Relaxed structures from a DFT study of Rh on Ga's site in GaN (P63mc)

They can include metastable forms and reference structures, such as a clean host or a free molecule. Learned potentials proposed many of the starting structures, and made any amorphous part.

A periodic cell (Ga69N70Rh, charge +1, atomic moments summing to 0.9 μB), relaxed in r2SCAN:
140
Lattice="9.5516 5.5146 -5.1844 3.1839 11.0292 5.1844 11.1435 -2.7573 5.1844" pbc="T T T"
N 9.557 7.368 -3.274
N 7.962 4.593 -3.23
N 11.147 4.582 -3.225
Ga 6.363 3.672 -2.588
Ga 9.552 3.668 -2.584
Ga 7.943 6.426 -2.604
Ga 11.166 6.417 -2.604
N 7.965 6.436 -0.659
N 11.138 6.435 -0.658
N 9.55 9.187 -0.654
N 1.656 0.819 -0.646
N 6.365 3.675 -0.639
N 9.552 3.675 -0.638
N 12.741 3.675 -0.636
N 15.931 3.676 -0.636
N 14.325 6.432 -0.637
N 12.735 9.189 -0.638
N 11.142 11.945 -0.636
Ga 3.217 1.836 0.013
Ga 6.374 1.838 0.003
Ga 9.549 1.838 -0.005
Ga 12.739 1.839 -0.002
Ga 4.775 4.593 0.002
Ga 7.958 4.595 -0.006
Ga 11.144 4.595 -0.005
Ga 14.328 4.597 0.004
Ga 17.495 4.619 0.015
Ga 6.367 7.351 -0.006
Ga 9.551 7.353 -0.004
Ga 12.732 7.353 -0.001
Ga 15.908 7.359 0.004
Ga 7.959 10.111 -0.003
Ga 11.143 10.106 0.001
Ga 14.327 10.108 0.003
Ga 12.737 12.85 0.005
N 7.955 4.598 1.944
N 11.143 4.599 1.948
N 6.368 7.346 1.945
N 9.552 7.352 1.945
N 7.962 10.107 1.949
N 4.779 -0.921 1.956
N 3.188 1.837 1.953
N 6.367 1.837 1.954
N 9.543 1.847 1.951
N 12.736 1.841 1.957
N 15.917 1.836 1.957
N 1.595 4.603 1.957
N 4.771 4.591 1.952
N 14.329 4.595 1.954
N 17.509 4.599 1.954
N 12.733 7.353 1.951
N 15.917 7.354 1.956
N 19.091 7.367 1.962
N 11.143 10.108 1.952
N 14.327 10.11 1.957
N 17.509 10.114 1.956
N 9.553 12.868 1.955
N 12.736 12.865 1.957
N 15.921 12.865 1.956
Ga 4.782 0.915 2.598
Ga 7.957 0.924 2.592
Ga 11.135 0.948 2.571
Ga 14.324 0.916 2.592
Ga 3.185 3.677 2.6
Ga 6.366 3.678 2.591
Ga 9.546 3.689 2.587
Ga 12.734 3.684 2.589
Ga 15.913 3.673 2.596
Ga 4.777 6.43 2.591
Ga 7.961 6.434 2.588
Ga 11.142 6.436 2.591
Ga 14.324 6.434 2.59
Ga 17.504 6.438 2.6
Ga 20.689 6.469 2.584
Ga 6.376 9.179 2.587
Ga 9.553 9.188 2.592
Ga 12.736 9.191 2.594
Ga 15.918 9.193 2.596
Ga 19.1 9.206 2.6
Ga 7.965 11.942 2.59
Ga 11.144 11.944 2.592
Ga 14.329 11.945 2.596
Ga 17.514 11.95 2.595
Ga 15.929 14.698 2.598
N 9.55 -1.851 4.545
N 7.955 0.925 4.547
N 14.314 0.909 4.548
N 6.367 3.676 4.545
N 9.542 3.705 4.541
N 12.735 3.687 4.543
N 15.918 3.671 4.545
N 4.778 6.428 4.545
N 7.966 6.435 4.541
N 11.148 6.439 4.545
N 14.328 6.432 4.543
N 17.512 6.433 4.546
N 3.19 9.175 4.546
N 6.388 9.166 4.541
N 9.559 9.19 4.546
N 19.106 9.195 4.55
N 7.968 11.94 4.544
N 11.145 11.946 4.545
N 17.517 11.95 4.549
N 20.702 11.954 4.548
N 11.098 1.027 4.551
N 12.743 9.193 4.554
N 15.921 9.192 4.554
N 14.33 11.947 4.554
Rh 11.184 -0.89 5.1
Ga 9.496 1.894 5.208
Ga 12.757 1.87 5.202
Ga 7.95 4.609 5.186
Ga 11.141 4.606 5.187
Ga 14.333 4.6 5.187
Ga 6.375 7.336 5.186
Ga 15.919 7.348 5.178
Ga 9.555 7.354 5.185
Ga 12.739 7.351 5.18
Ga 4.795 10.033 5.204
Ga 7.967 10.101 5.186
Ga 11.146 10.111 5.181
Ga 14.332 10.113 5.189
Ga 17.514 10.112 5.183
Ga 20.697 10.108 5.19
Ga 22.303 12.83 5.2
Ga 19.105 12.867 5.191
N 11.143 4.599 7.14
N 14.328 4.593 7.138
N 12.739 7.349 7.14
N 15.921 7.337 7.131
N 9.554 7.354 7.14
N 11.145 10.112 7.142
N 17.514 10.107 7.142
N 14.337 10.115 7.172
Ga 12.731 9.185 7.741
Ga 12.736 3.686 7.784
Ga 11.142 6.435 7.779
Ga 14.331 6.426 7.776
Ga 9.552 9.189 7.779
Ga 15.939 9.164 7.751

A periodic cell (Ga35N36Rh, charge +2), relaxed in HSE06:
72
Lattice="9.5516 0 0 4.7758 8.2719 0 0 0 10.3689" pbc="T T T"
Ga 3.226 1.877 0.029
Ga 6.329 1.875 0.029
Ga 4.787 4.601 0.004
Ga 7.926 4.62 0.023
Ga 11.198 4.61 0.027
Ga 6.374 7.307 0.024
Ga 12.746 7.298 0.029
Ga 9.556 7.354 0.017
N 9.555 1.835 1.879
N 3.191 1.842 1.958
N 6.367 1.842 1.958
N 4.781 4.595 1.95
N 7.96 4.595 1.953
N 11.153 4.593 1.956
N 6.372 7.347 1.954
N 12.74 7.345 1.957
N 9.556 7.351 1.959
Ga 1.634 0.895 2.594
Ga 4.779 0.913 2.608
Ga 7.922 0.894 2.599
Ga 3.196 3.681 2.611
Ga 6.365 3.682 2.61
Ga 9.555 3.719 2.596
Ga 4.782 6.425 2.609
Ga 7.969 6.435 2.607
Ga 11.142 6.433 2.608
N 1.596 0.924 4.533
N 7.97 0.923 4.536
N 9.559 3.675 4.534
N 4.784 0.921 4.551
N 3.194 3.681 4.552
N 6.377 3.681 4.552
N 4.786 6.436 4.551
N 7.97 6.438 4.551
N 11.151 6.436 4.551
Ga 3.196 1.846 5.177
Ga 6.37 1.847 5.178
Ga 9.559 1.84 5.163
Ga 4.785 4.599 5.189
Ga 7.963 4.601 5.18
Ga 11.158 4.599 5.178
Ga 6.376 7.35 5.179
Ga 12.745 7.347 5.177
Ga 9.56 7.356 5.19
N 3.186 1.839 7.139
N 6.368 1.839 7.141
N 9.552 1.834 7.137
N 4.78 4.595 7.141
N 7.964 4.594 7.144
N 11.148 4.593 7.14
N 12.739 7.348 7.139
N 6.372 7.353 7.143
N 9.555 7.352 7.144
Ga 1.602 0.917 7.71
Ga 7.951 0.911 7.705
Ga 9.557 3.681 7.711
Ga 4.777 0.915 7.762
Ga 3.193 3.679 7.768
Ga 6.368 3.679 7.769
Ga 4.78 6.429 7.768
Ga 7.967 6.435 7.767
Ga 11.143 6.432 7.763
N 1.574 0.947 9.736
N 4.778 0.919 9.729
N 7.976 0.928 9.736
N 9.566 3.644 9.733
N 3.196 3.682 9.728
N 6.38 3.679 9.729
N 4.785 6.442 9.729
N 7.971 6.438 9.728
N 11.145 6.433 9.729
Rh 9.542 1.83 10.317

A periodic cell (Ga35N36Rh, charge +1, net moment 1 μB), relaxed in HSE06:
72
Lattice="9.5516 0 0 4.7758 8.2719 0 0 0 10.3689" pbc="T T T"
Ga 3.213 1.837 0.01
Ga 6.367 1.861 0.014
Ga 7.925 4.628 0.021
Ga 11.167 4.619 0.016
Ga 6.378 7.299 0.016
Ga 12.761 7.326 0.014
Ga 9.559 7.351 0.001
N 9.562 1.853 1.893
N 4.774 4.588 1.948
N 3.191 1.834 1.951
N 6.375 1.839 1.953
N 7.952 4.602 1.961
N 11.15 4.6 1.955
N 6.37 7.341 1.957
N 9.557 7.351 1.951
N 12.746 7.351 1.954
Ga 1.614 0.903 2.58
Ga 4.784 0.914 2.596
Ga 7.953 0.912 2.582
Ga 3.187 3.673 2.598
Ga 6.364 3.678 2.6
Ga 9.55 3.705 2.584
Ga 4.78 6.422 2.599
Ga 7.968 6.438 2.603
Ga 11.148 6.439 2.598
N 1.595 0.921 4.532
N 4.787 0.92 4.544
N 7.979 0.925 4.535
N 3.19 3.675 4.545
N 6.374 3.678 4.546
N 9.559 3.677 4.535
N 4.784 6.429 4.545
N 7.972 6.439 4.547
N 11.153 6.438 4.546
Ga 3.195 1.839 5.175
Ga 6.377 1.842 5.175
Ga 9.565 1.844 5.18
Ga 4.78 4.593 5.185
Ga 7.962 4.6 5.176
Ga 11.155 4.599 5.177
Ga 6.374 7.347 5.173
Ga 9.562 7.356 5.187
Ga 12.748 7.351 5.174
N 3.189 1.83 7.133
N 6.375 1.834 7.135
N 4.773 4.585 7.138
N 7.955 4.594 7.131
N 11.145 4.595 7.135
N 6.369 7.337 7.126
N 9.556 7.349 7.14
N 12.743 7.347 7.132
N 9.564 1.841 7.161
Ga 1.613 0.892 7.742
Ga 7.961 0.909 7.733
Ga 9.548 3.7 7.75
Ga 4.783 0.914 7.767
Ga 3.182 3.668 7.769
Ga 6.367 3.674 7.77
Ga 4.78 6.421 7.769
Ga 7.965 6.431 7.772
Ga 11.148 6.433 7.768
N 1.64 0.839 9.72
N 4.799 0.92 9.727
N 7.98 0.914 9.729
N 3.172 3.664 9.728
N 6.372 3.678 9.727
N 9.52 3.759 9.736
N 4.784 6.419 9.727
N 7.972 6.437 9.725
N 11.161 6.445 9.728
Rh 9.589 1.859 10.288
Ga 4.77 4.582 10.366

A periodic cell (Ga35N36Rh, net moment 2 μB), relaxed in HSE06:
72
Lattice="9.5516 0 0 4.7758 8.2719 0 0 0 10.3689" pbc="T T T"
Ga 3.185 1.825 0.012
Ga 7.933 4.617 0.015
Ga 11.134 4.602 0.01
Ga 6.373 7.315 0.017
N 6.394 1.84 1.943
N 4.778 4.593 1.949
N 9.561 7.355 1.95
N 12.753 7.368 1.943
N 3.206 1.836 1.959
N 9.614 1.87 2.047
N 7.964 4.602 1.964
N 11.156 4.61 1.958
N 6.378 7.347 1.965
Ga 1.625 0.913 2.613
Ga 4.799 0.92 2.587
Ga 7.994 0.935 2.587
Ga 3.188 3.675 2.595
Ga 6.373 3.679 2.589
Ga 9.566 3.703 2.613
Ga 4.783 6.432 2.59
Ga 7.972 6.437 2.601
Ga 11.159 6.448 2.587
N 4.79 0.922 4.54
N 7.974 0.926 4.546
N 3.19 3.677 4.548
N 6.374 3.683 4.539
N 4.787 6.433 4.54
N 7.974 6.44 4.549
N 11.155 6.442 4.539
N 1.617 0.914 4.565
N 9.561 3.697 4.565
Ga 3.201 1.84 5.191
Ga 6.376 1.847 5.172
Ga 9.572 1.848 5.172
Ga 4.78 4.596 5.184
Ga 7.962 4.604 5.185
Ga 11.156 4.606 5.19
Ga 6.378 7.348 5.186
Ga 9.564 7.359 5.186
Ga 12.748 7.353 5.171
N 3.182 1.831 7.143
N 6.357 1.842 7.119
N 9.556 1.838 7.136
N 4.766 4.587 7.138
N 7.946 4.596 7.132
N 11.14 4.593 7.142
N 6.364 7.336 7.133
N 9.551 7.35 7.14
N 12.736 7.337 7.118
Ga 7.949 0.91 7.717
Ga 1.593 0.899 7.767
Ga 4.777 0.917 7.777
Ga 3.174 3.668 7.78
Ga 6.361 3.674 7.773
Ga 9.537 3.684 7.768
Ga 4.773 6.425 7.773
Ga 7.958 6.43 7.782
Ga 11.145 6.431 7.776
N 7.917 0.891 9.642
N 1.647 0.832 9.721
N 4.783 0.922 9.732
N 3.163 3.662 9.735
N 6.358 3.68 9.729
N 9.506 3.77 9.718
N 4.776 6.421 9.729
N 7.963 6.435 9.732
N 11.151 6.436 9.731
Rh 9.565 1.842 10.344
Ga 6.379 1.844 10.357
Ga 4.758 4.584 10.366
Ga 9.554 7.352 10.364
Ga 12.746 7.355 10.357

A periodic cell (Ga35N36Rh, charge -1, net moment 3 μB), relaxed in HSE06:
72
Lattice="9.5516 0 0 4.7758 8.2719 0 0 0 10.3689" pbc="T T T"
Rh 9.57 1.837 0.029
N 4.778 4.594 1.949
N 9.554 7.352 1.947
N 3.187 1.835 1.954
N 6.369 1.836 1.954
N 7.963 4.596 1.956
N 11.146 4.595 1.955
N 6.372 7.351 1.954
N 12.736 7.351 1.954
N 9.552 1.836 2.153
Ga 1.596 0.918 2.609
Ga 4.778 0.918 2.584
Ga 7.96 0.917 2.609
Ga 3.184 3.674 2.584
Ga 6.373 3.673 2.584
Ga 9.554 3.677 2.61
Ga 4.778 6.437 2.583
Ga 7.963 6.433 2.585
Ga 11.146 6.432 2.584
N 4.784 0.918 4.539
N 3.193 3.681 4.538
N 6.374 3.681 4.538
N 4.784 6.435 4.537
N 7.97 6.438 4.539
N 11.148 6.439 4.539
N 1.617 0.912 4.571
N 7.949 0.912 4.57
N 9.56 3.7 4.571
Ga 3.199 1.843 5.184
Ga 6.368 1.843 5.185
Ga 9.558 1.841 5.163
Ga 4.783 4.599 5.181
Ga 7.963 4.604 5.186
Ga 11.156 4.604 5.186
Ga 6.378 7.349 5.185
Ga 12.741 7.349 5.185
Ga 9.559 7.356 5.188
N 3.198 1.846 7.124
N 6.359 1.844 7.125
N 9.554 1.836 7.123
N 4.778 4.594 7.135
N 7.95 4.599 7.127
N 11.159 4.599 7.126
N 6.37 7.337 7.125
N 12.738 7.338 7.125
N 9.555 7.352 7.142
Ga 1.604 0.913 7.76
Ga 4.778 0.923 7.79
Ga 7.955 0.914 7.763
Ga 3.186 3.675 7.779
Ga 6.371 3.674 7.778
Ga 9.554 3.683 7.765
Ga 4.778 6.434 7.777
Ga 7.959 6.43 7.79
Ga 11.15 6.43 7.79
N 1.728 0.845 9.659
N 4.785 0.927 9.737
N 7.849 0.853 9.665
N 3.194 3.681 9.732
N 6.374 3.68 9.731
N 9.558 3.822 9.664
N 4.783 6.435 9.73
N 7.964 6.432 9.735
N 11.156 6.433 9.737
Ga 3.186 1.833 10.36
Ga 6.382 1.833 10.361
Ga 4.784 4.599 10.362
Ga 7.977 4.597 10.362
Ga 11.139 4.596 10.361
Ga 6.381 7.361 10.361
Ga 9.558 7.354 10.354
Ga 12.739 7.365 10.361

A periodic cell (Ga35N36Rh, charge -2, net moment 2 μB), relaxed in HSE06:
72
Lattice="9.5516 0 0 4.7758 8.2719 0 0 0 10.3689" pbc="T T T"
Rh 9.565 1.833 0.366
N 3.195 1.835 1.942
N 6.363 1.835 1.941
N 4.779 4.595 1.947
N 7.961 4.603 1.946
N 11.149 4.603 1.944
N 6.377 7.346 1.946
N 12.733 7.346 1.942
N 9.555 7.351 1.944
N 9.552 1.839 2.465
Ga 1.622 0.904 2.608
Ga 4.779 0.921 2.57
Ga 7.934 0.903 2.607
Ga 3.18 3.672 2.568
Ga 6.379 3.672 2.569
Ga 9.555 3.71 2.611
Ga 4.779 6.442 2.569
Ga 7.961 6.432 2.573
Ga 11.15 6.432 2.571
N 4.784 0.918 4.53
N 3.194 3.681 4.527
N 6.375 3.679 4.528
N 4.783 6.436 4.528
N 7.97 6.438 4.531
N 11.148 6.438 4.531
N 1.651 0.894 4.582
N 7.917 0.893 4.582
N 9.561 3.739 4.584
Ga 9.559 1.842 5.072
Ga 3.204 1.841 5.188
Ga 6.362 1.84 5.188
Ga 4.784 4.599 5.171
Ga 7.962 4.609 5.189
Ga 11.158 4.609 5.19
Ga 6.381 7.346 5.187
Ga 12.736 7.346 5.188
Ga 9.559 7.356 5.18
N 3.202 1.849 7.122
N 6.353 1.847 7.122
N 9.553 1.836 7.063
N 4.779 4.594 7.124
N 7.945 4.601 7.123
N 11.164 4.601 7.124
N 6.368 7.331 7.121
N 12.74 7.331 7.122
N 9.554 7.351 7.135
Ga 1.58 0.926 7.754
Ga 4.778 0.923 7.793
Ga 7.975 0.925 7.753
Ga 3.187 3.675 7.775
Ga 6.371 3.675 7.775
Ga 9.554 3.657 7.758
Ga 4.779 6.432 7.774
Ga 7.958 6.429 7.794
Ga 11.151 6.429 7.794
N 1.696 0.864 9.629
N 7.877 0.869 9.63
N 9.558 3.785 9.635
N 4.783 0.931 9.738
N 3.198 3.682 9.724
N 6.37 3.682 9.723
N 4.783 6.429 9.723
N 7.961 6.431 9.735
N 11.159 6.43 9.738
Ga 3.15 1.827 10.339
Ga 6.415 1.826 10.338
Ga 7.998 4.571 10.34
Ga 11.118 4.569 10.34
Ga 6.367 7.395 10.34
Ga 9.558 7.354 10.344
Ga 12.751 7.396 10.338
Ga 4.783 4.598 10.356

A periodic cell (Ga35N36Rh, charge -4), relaxed in HSE06:
72
Lattice="9.5516 0 0 4.7758 8.2719 0 0 0 10.3689" pbc="T T T"
Ga 2.978 1.855 0.04
Ga 6.24 7.507 0.042
Rh 10.063 1.537 0.293
N 6.371 1.827 1.961
N 4.781 4.584 1.954
N 7.962 4.581 1.96
N 11.152 4.594 1.975
N 9.564 7.335 1.968
N 12.73 7.331 1.972
N 3.289 1.846 2.051
N 6.401 7.244 2.051
N 9.457 1.879 2.334
Ga 1.568 0.923 2.383
Ga 4.811 0.9 2.604
Ga 7.937 0.901 2.603
Ga 3.19 3.663 2.587
Ga 6.38 3.659 2.581
Ga 9.547 3.686 2.602
Ga 4.778 6.42 2.586
Ga 7.984 6.397 2.602
Ga 11.149 6.419 2.589
N 1.62 0.9 4.521
N 3.186 3.699 4.543
N 4.751 6.414 4.541
N 4.804 0.889 4.562
N 7.91 0.883 4.588
N 6.37 3.668 4.551
N 9.554 3.728 4.587
N 7.993 6.414 4.559
N 11.137 6.431 4.561
Ga 3.195 1.832 5.11
Ga 9.551 1.833 5.06
Ga 6.373 7.339 5.106
Ga 6.36 1.827 5.226
Ga 4.777 4.59 5.196
Ga 7.961 4.597 5.225
Ga 11.145 4.601 5.212
Ga 9.554 7.344 5.234
Ga 12.725 7.339 5.212
N 9.508 1.848 7.034
N 3.213 1.873 7.034
N 6.342 7.285 7.029
N 4.77 4.585 7.137
N 11.142 4.601 7.146
N 12.718 7.331 7.145
N 6.335 1.838 7.157
N 7.932 4.6 7.156
N 9.529 7.353 7.185
Ga 1.573 0.912 7.568
Ga 7.963 0.924 7.811
Ga 9.538 3.648 7.815
Ga 3.172 3.66 7.78
Ga 6.36 3.667 7.805
Ga 4.772 6.432 7.779
Ga 7.906 6.451 7.849
Ga 4.72 0.937 7.85
Ga 11.13 6.427 7.85
N 1.913 0.715 9.322
N 7.849 0.874 9.675
N 3.194 3.701 9.715
N 6.359 3.674 9.747
N 9.53 3.801 9.674
N 4.75 6.402 9.713
N 4.741 0.956 9.789
N 7.905 6.436 9.784
N 11.14 6.429 9.783
Ga 6.383 1.813 10.358
Ga 11.101 4.532 10.366
Ga 4.77 4.591 10.359
Ga 7.982 4.587 10.358
Ga 9.513 7.366 10.356
Ga 12.762 7.413 10.364

A periodic cell (Ga35N36Rh, charge -3, net moment 1 μB), relaxed in HSE06:
72
Lattice="9.5516 0 0 4.7758 8.2719 0 0 0 10.3689" pbc="T T T"
Ga 12.802 7.438 -0.001
Ga 6.3 7.45 0.012
Rh 9.59 1.532 0.509
N 3.207 1.829 1.932
N 6.358 1.83 1.93
N 4.78 4.579 1.946
N 7.958 4.607 1.948
N 11.154 4.606 1.947
N 9.556 7.345 1.949
N 6.394 7.295 1.985
N 12.72 7.301 1.97
Ga 1.588 0.897 2.523
Ga 7.968 0.897 2.527
N 9.547 1.918 2.539
Ga 4.782 0.915 2.564
Ga 3.176 3.661 2.562
Ga 6.386 3.662 2.563
Ga 9.555 3.754 2.615
Ga 4.78 6.426 2.575
Ga 7.971 6.422 2.589
Ga 11.144 6.423 2.585
N 1.654 0.889 4.548
N 4.785 0.913 4.527
N 7.915 0.886 4.549
N 3.19 3.68 4.525
N 6.379 3.677 4.526
N 4.782 6.426 4.534
N 7.977 6.437 4.547
N 11.143 6.438 4.545
N 9.561 3.769 4.597
Ga 9.559 1.849 5.005
Ga 3.198 1.834 5.168
Ga 6.371 1.832 5.171
Ga 4.784 4.591 5.17
Ga 7.961 4.613 5.208
Ga 11.159 4.614 5.207
Ga 6.381 7.352 5.172
Ga 9.559 7.355 5.197
Ga 12.736 7.351 5.176
N 9.551 1.855 7.029
N 3.206 1.853 7.104
N 6.352 1.85 7.108
N 4.779 4.589 7.12
N 7.939 4.609 7.136
N 11.168 4.608 7.137
N 6.364 7.333 7.106
N 12.741 7.332 7.11
N 9.553 7.352 7.151
Ga 1.571 0.935 7.722
Ga 7.985 0.933 7.731
Ga 4.777 0.928 7.794
Ga 3.186 3.675 7.777
Ga 6.372 3.674 7.778
Ga 9.552 3.661 7.79
Ga 4.779 6.433 7.768
Ga 7.945 6.44 7.821
Ga 11.159 6.437 7.819
N 1.71 0.872 9.58
N 7.872 0.875 9.593
N 9.552 3.854 9.646
N 4.784 0.941 9.736
N 3.195 3.687 9.723
N 6.371 3.685 9.724
N 4.78 6.411 9.707
N 7.928 6.465 9.757
N 11.18 6.457 9.757
Ga 3.137 1.831 10.329
Ga 6.431 1.829 10.328
Ga 7.997 4.595 10.342
Ga 11.113 4.586 10.342
Ga 9.554 7.356 10.343
Ga 4.783 4.595 10.354

A periodic cell (Ga35N36Rh, charge +2), relaxed in DD-RSH-CAM:
72
Lattice="9.5516 0 0 4.7758 8.2719 0 0 0 10.3689" pbc="T T T"
Ga 3.224 1.878 0.028
Ga 6.332 1.875 0.029
Ga 4.787 4.601 0.003
Ga 7.926 4.619 0.023
Ga 11.198 4.608 0.027
Ga 6.373 7.308 0.023
Ga 12.747 7.3 0.028
Ga 9.556 7.354 0.017
N 9.554 1.835 1.875
N 3.191 1.842 1.958
N 6.367 1.842 1.958
N 4.78 4.595 1.951
N 7.96 4.595 1.954
N 11.152 4.593 1.956
N 6.371 7.347 1.954
N 12.741 7.345 1.958
N 9.556 7.351 1.96
Ga 1.635 0.895 2.592
Ga 4.779 0.913 2.607
Ga 7.922 0.894 2.597
Ga 3.197 3.681 2.61
Ga 6.365 3.682 2.609
Ga 9.555 3.72 2.594
Ga 4.782 6.424 2.609
Ga 7.968 6.435 2.607
Ga 11.142 6.433 2.607
N 1.596 0.924 4.532
N 7.971 0.923 4.536
N 9.56 3.674 4.534
N 4.784 0.921 4.551
N 3.194 3.681 4.552
N 6.377 3.682 4.552
N 4.786 6.436 4.552
N 7.97 6.438 4.551
N 11.151 6.437 4.551
Ga 3.196 1.846 5.176
Ga 6.37 1.847 5.178
Ga 9.559 1.84 5.162
Ga 4.785 4.599 5.188
Ga 7.963 4.601 5.18
Ga 11.158 4.599 5.178
Ga 6.376 7.35 5.178
Ga 12.745 7.347 5.177
Ga 9.56 7.356 5.189
N 3.186 1.838 7.139
N 6.369 1.838 7.141
N 9.552 1.834 7.138
N 4.78 4.595 7.142
N 7.964 4.594 7.145
N 11.147 4.592 7.141
N 12.738 7.348 7.14
N 6.372 7.352 7.143
N 9.555 7.352 7.145
Ga 1.602 0.917 7.709
Ga 7.952 0.911 7.705
Ga 9.557 3.68 7.711
Ga 4.777 0.915 7.761
Ga 3.192 3.678 7.767
Ga 6.368 3.679 7.768
Ga 4.78 6.429 7.767
Ga 7.967 6.435 7.767
Ga 11.143 6.432 7.762
N 1.566 0.95 9.738
N 4.778 0.92 9.73
N 7.987 0.934 9.739
N 9.565 3.636 9.736
N 3.196 3.682 9.728
N 6.38 3.679 9.729
N 4.785 6.442 9.729
N 7.971 6.438 9.729
N 11.146 6.433 9.73
Rh 9.544 1.831 10.322

A periodic cell (Ga35N36Rh, charge +1, net moment 1 μB), relaxed in DD-RSH-CAM:
72
Lattice="9.5516 0 0 4.7758 8.2719 0 0 0 10.3689" pbc="T T T"
Ga 3.213 1.836 0.009
Ga 6.367 1.863 0.015
Ga 7.925 4.627 0.02
Ga 11.164 4.619 0.013
Ga 6.378 7.3 0.015
Ga 12.762 7.329 0.014
Ga 9.559 7.351 0.001
N 9.562 1.849 1.89
N 4.773 4.588 1.947
N 3.191 1.834 1.951
N 6.374 1.839 1.954
N 7.952 4.601 1.961
N 11.15 4.599 1.955
N 6.37 7.34 1.957
N 9.557 7.351 1.951
N 12.746 7.35 1.954
Ga 1.615 0.901 2.579
Ga 4.784 0.914 2.595
Ga 7.952 0.911 2.582
Ga 3.187 3.673 2.596
Ga 6.363 3.679 2.599
Ga 9.551 3.704 2.581
Ga 4.78 6.421 2.599
Ga 7.968 6.436 2.602
Ga 11.148 6.438 2.597
N 1.595 0.921 4.532
N 4.787 0.92 4.545
N 7.979 0.926 4.536
N 3.19 3.675 4.545
N 6.374 3.678 4.547
N 9.559 3.676 4.534
N 4.784 6.429 4.545
N 7.972 6.439 4.547
N 11.154 6.438 4.546
Ga 3.195 1.839 5.174
Ga 6.377 1.842 5.175
Ga 9.566 1.844 5.18
Ga 4.78 4.592 5.185
Ga 7.962 4.599 5.175
Ga 11.154 4.599 5.176
Ga 6.374 7.347 5.173
Ga 9.562 7.356 5.186
Ga 12.748 7.351 5.174
N 3.189 1.829 7.133
N 6.376 1.834 7.136
N 4.773 4.585 7.139
N 7.955 4.595 7.13
N 11.145 4.595 7.135
N 6.369 7.337 7.126
N 9.556 7.349 7.14
N 12.742 7.349 7.133
N 9.564 1.841 7.163
Ga 1.614 0.892 7.743
Ga 7.962 0.911 7.734
Ga 9.547 3.701 7.749
Ga 4.783 0.914 7.766
Ga 3.181 3.668 7.769
Ga 6.367 3.675 7.769
Ga 4.78 6.422 7.768
Ga 7.965 6.431 7.772
Ga 11.148 6.434 7.768
N 1.636 0.841 9.723
N 4.801 0.92 9.728
N 7.986 0.922 9.732
N 3.171 3.664 9.728
N 6.371 3.679 9.727
N 9.518 3.753 9.737
N 4.784 6.42 9.727
N 7.972 6.437 9.726
N 11.162 6.447 9.729
Rh 9.591 1.859 10.293
Ga 4.769 4.582 10.365

A periodic cell (Ga35N36Rh, net moment 2 μB), relaxed in DD-RSH-CAM:
72
Lattice="9.5516 0 0 4.7758 8.2719 0 0 0 10.3689" pbc="T T T"
Ga 3.191 1.829 0.004
Ga 4.766 4.585 -0.001
Ga 7.942 4.622 0.009
Ga 11.14 4.609 0.003
Ga 6.378 7.318 0.011
Ga 12.754 7.341 -0.001
N 3.193 1.832 1.955
N 6.384 1.836 1.95
N 4.775 4.59 1.954
N 7.96 4.601 1.962
N 11.148 4.602 1.956
N 6.374 7.346 1.963
N 9.558 7.353 1.952
N 12.746 7.361 1.951
N 9.583 1.855 2.094
Ga 1.61 0.91 2.617
Ga 4.788 0.919 2.586
Ga 7.976 0.924 2.608
Ga 3.184 3.673 2.589
Ga 6.372 3.677 2.589
Ga 9.557 3.695 2.616
Ga 4.781 6.431 2.59
Ga 7.968 6.436 2.595
Ga 11.152 6.44 2.587
N 4.788 0.922 4.542
N 3.19 3.678 4.545
N 6.373 3.681 4.543
N 4.784 6.432 4.543
N 7.971 6.439 4.546
N 11.154 6.44 4.542
N 1.614 0.914 4.57
N 7.966 0.92 4.564
N 9.56 3.697 4.57
Ga 3.198 1.841 5.184
Ga 6.372 1.844 5.178
Ga 9.567 1.847 5.167
Ga 4.78 4.595 5.181
Ga 7.961 4.604 5.182
Ga 11.155 4.604 5.185
Ga 6.376 7.347 5.181
Ga 9.561 7.356 5.181
Ga 12.745 7.35 5.177
N 3.189 1.835 7.138
N 6.362 1.841 7.13
N 9.56 1.842 7.131
N 4.77 4.587 7.139
N 7.946 4.599 7.13
N 11.148 4.598 7.137
N 6.366 7.335 7.13
N 12.739 7.341 7.129
N 9.553 7.35 7.139
Ga 1.597 0.903 7.748
Ga 7.963 0.916 7.717
Ga 4.779 0.917 7.77
Ga 3.178 3.671 7.776
Ga 6.365 3.677 7.772
Ga 9.543 3.69 7.755
Ga 4.778 6.425 7.772
Ga 7.96 6.431 7.776
Ga 11.147 6.433 7.771
N 1.646 0.834 9.696
N 4.792 0.921 9.729
N 7.947 0.899 9.667
N 3.171 3.667 9.734
N 6.365 3.683 9.73
N 9.515 3.786 9.694
N 4.781 6.42 9.729
N 7.97 6.442 9.729
N 11.156 6.447 9.729
Rh 9.562 1.837 10.343
Ga 6.375 1.853 10.367
Ga 9.557 7.353 10.367
